Computed properties of Hf2ZrCrN4 (Pmmm)

Hf2ZrCrN4 was modelled from Hf2ZrTiN4 (Pmmm; itself made from HfN by substitution) by replacing Ti by Cr.

How was it computed?
Structure relaxed by r2SCAN in our DFT code. Relaxed separately: the hybrid HSE06 (our DFT code), PBEsol (our DFT code) and the machine-learned potential PET-OMat-S.

Computing times, on virtual CPUs of a shared AMD EPYC server
Method | k-points | One run
r2SCAN (our DFT code) | 11×8×6 | 2.1 min on 1 CPU
r2SCAN (VASP) | 11×8×6 | not given
PBEsol (our DFT code) | 11×8×6 | 87 s on 1 CPU
r2SCAN+SOC (VASP) | 11×8×6 | not given
MS1 (VASP) | 11×8×6 | not given
r2SCAN+rVV10 (VASP) | 11×8×6 | not given
HSE12s (our DFT code) | 9×7×5 | 49 s on 8 CPUs
HSE06 (our DFT code) | 9×7×5 | 43 s on 8 CPUs
PET-OMat-S | n/a | under 1 s on 1 CPU
PBEsol+DMFT (w2dynamics) | 12×8×6 | not given
One run is the wall time to compute the 8-atom cell from scratch, at fixed geometry with those k-points, plus any analysis of its bands, orbitals and charges, which differs between methods. DMFT's k-points and times are for primitive cells, which can have fewer atoms, and one run covers its bands and all the iterations of its loop.

r2SCAN tends to overstate a metal's moments. HSE06 tends to make a metal's bands too wide and its moments too large, so a GGA is often nearer to measurement. The density of states is a broadened average over interpolated bands, and can be 20% or more from the value at the Fermi level itself. The spins were started parallel, and another order may lie lower.

Where are the atoms?
The crystal is orthorhombic (Pmmm). Its primitive cell in fractional coordinates:
a, b, c = 3.157, 4.506, 6.298 Å; α, β, γ = 90°, 90°, 90°
N 0 0.5 0
N 0.5 0 0.7674
N 0 0.5 0.5
N 0.5 0 0.2326
Cr 0 0 0
Zr 0 0 0.5
Hf 0.5 0.5 0.7529
Hf 0.5 0.5 0.2471

What does the calculation predict?
Formation energy (eV/atom): r2SCAN gives −1.607, HSE06 gives −1.500, PBEsol gives −1.522, PET-OMat-S gives −1.444
Spin moment per atom (μB): r2SCAN gives 0.36, HSE06 gives 0.38, PBEsol gives 0.30
Volume per atom (Å³): r2SCAN gives 11.20, HSE06 gives 11.17, PBEsol gives 10.91, PET-OMat-S gives 11.20
Bulk modulus (GPa): r2SCAN gives 259, HSE06 gives 250, PBEsol gives 265, PET-OMat-S gives 253
Density of states at E_F (states/eV per atom): r2SCAN gives 0.30, HSE06 gives 0.23, PBEsol gives 0.38
Shear modulus (GPa): r2SCAN gives 162, HSE06 gives 173, PBEsol gives 156, PET-OMat-S gives 126

It has no band gap in r2SCAN, and the states at the Fermi level are mainly Hf d, Zr d and Cr d. It has none in HSE12s or HSE06 either. Dynamical mean-field theory (PBEsol+DMFT in w2dynamics; U = 5.7 eV and J = 0.7 eV on Cr d; a static U of 6 eV on N p) describes the paramagnet at 600 K. Such results depend on U and J, and some true Mott insulators stay metals. The paramagnet is a bad metal, in which d electrons of Cr scatter too strongly to form quasiparticles, so it has no mass enhancement. It has unscreened d moments of up to 2.8 μB.

What is known of its stability?
At 0 K, PBEsol finds no imaginary vibration at the zone centre.